Computed properties of AgCu2Ga5 (Cm)

This crystal was derived from AgCu2Al5 (Cm; itself made from Al by substitution) by replacing Al by Ga.

We optimised the atoms and lattice with plane-wave r2SCAN, keeping the symmetry. For comparison we relaxed it with the hybrid HSE06, PBEsol and the machine-learned potential PET-OMat-S.

Computing times, on virtual CPUs of a shared AMD EPYC server
Method | k-points | One run
r2SCAN | 13×13×4 | 2.4 min on 2 CPUs
PBEsol | 13×13×4 | 2.8 min on 1 CPU
HSE06 | 11×11×3 | 2 min on 8 CPUs
PET-OMat-S | n/a | under 1 s on 1 CPU
One run is the wall time to compute the 8-atom cell from scratch, at fixed geometry with those k-points, plus any analysis of its bands, orbitals and charges, which differs between methods.

HSE06 tends to make a metal's bands too wide and its moments too large, so a GGA is often nearer to measurement. The density of states is a broadened average over interpolated bands, and can be 20% or more from the value at the Fermi level itself.

Method | Formation energy (eV/atom) | Volume per atom (Å³) | Bulk modulus (GPa) | Density of states at E_F (states/eV per atom)
r2SCAN | 0.048 | 15.66 | n/a | 0.28
HSE06 | −0.006 | 15.98 | n/a | 0.25
PBEsol | −0.024 | 15.39 | n/a | 0.29
PET-OMat-S | −0.006 | 16.42 | 66 | n/a

It has no band gap in r2SCAN, and the states at the Fermi level are mainly Ga p and Ga s. It has none in HSE06 either.

At 0 K, PET-OMat-S finds no imaginary vibration in a supercell of 32 atoms. In r2SCAN it is unstable against its elements.

data_AgCu2Ga5
_symmetry_space_group_name_H-M 'Cm'
_symmetry_Int_Tables_number 8
_cell_length_a 8.697
_cell_length_b 2.859
_cell_length_c 10.293
_cell_angle_alpha 90
_cell_angle_beta 101.74
_cell_angle_gamma 90
loop_
_atom_site_label
_atom_site_fract_x
_atom_site_fract_y
_atom_site_fract_z
Ga1 0.983 0 0.9562
Ga2 0.7591 0 0.6642
Ga3 0.2564 0 0.3893
Ga4 0.5076 0 0.243
Ga5 0.7462 0 0.0984
Cu1 0.2388 0 0.873
Cu2 0.5022 0 0.7531
Ag1 0.0066 0 0.5229